Relaxed structures: Zn2GaIn3O8

In Zn2GaIn3O8, every Zn atom was replaced by Mg or Cd. Each began in the structure of Zn2GaIn3O8, and the atoms and the lattice relaxed within its symmetry.

Cd2GaIn3O8 (R-3m), relaxed in r2SCAN (VASP):
{"group": "R-3m", "cell": {"a": 6.47, "c": 15.474}, "sites": [["Cd", "6c", 0, 0, 0.1233], ["Ga", "3b", 0, 0, 0.5], ["In", "9e", 0, 0.5, 0], ["O", "6c", 0, 0, 0.2634], ["O", "18h", 0.0467, 0.5234, 0.2483]]}

Cd2GaIn3O8 (R-3m), held on the lattice of Zn2GaIn3O8, relaxed in r2SCAN (VASP):
{"group": "R-3m", "cell": {"a": 6.251, "c": 15.117}, "sites": [["Cd", "6c", 0, 0, 0.1222], ["Ga", "3b", 0, 0, 0.5], ["In", "9e", 0, 0.5, 0], ["O", "6c", 0, 0, 0.2617], ["O", "18h", 0.0449, 0.5224, 0.2475]]}

Cd2GaIn3O8 (R-3m), held on the lattice of Zn2GaIn3O8, relaxed in PBEsol (VASP):
{"group": "R-3m", "cell": {"a": 6.243, "c": 15.122}, "sites": [["Cd", "6c", 0, 0, 0.1222], ["Ga", "3b", 0, 0, 0.5], ["In", "9e", 0, 0.5, 0], ["O", "6c", 0, 0, 0.2613], ["O", "18h", 0.0443, 0.5221, 0.2474]]}
